Relaxed structures: GeBi2Te4

Sheets with different numbers of (0001) layers were taken from layered GeBi2Te4, stacked as in the bulk. Each sheet stands free in vacuum, and its atoms and in-plane lattice relaxed.

GeBi2Te4 (R-3m), relaxed in rev-vdW-DF2 (Quantum ESPRESSO):
{"group": "R-3m", "cell": {"a": 4.355, "c": 41.591}, "sites": [["Bi", "6c", 0, 0, 0.4234], ["Ge", "3a", 0, 0, 0], ["Te", "6c", 0, 0, 0.1323], ["Te", "6c", 0, 0, 0.2936]]}

A sheet of GeBi2Te4 (R-3m), 2 layers, relaxed in rev-vdW-DF2 (Quantum ESPRESSO):
14
Lattice="4.3403 0 0 -2.1701 3.7588 0 0 0 37.8653" pbc="T T F"
Te 0 0 6.431
Bi 0 2.506 8.18
Te 2.17 1.253 10.288
Ge 0 0 11.942
Te 0 2.506 13.614
Bi 2.17 1.253 15.711
Te 0 0 17.477
Te 0 2.506 20.389
Bi 2.17 1.253 22.154
Te 0 0 24.252
Ge 0 2.506 25.923
Te 2.17 1.253 27.577
Bi 0 0 29.685
Te 0 2.506 31.434
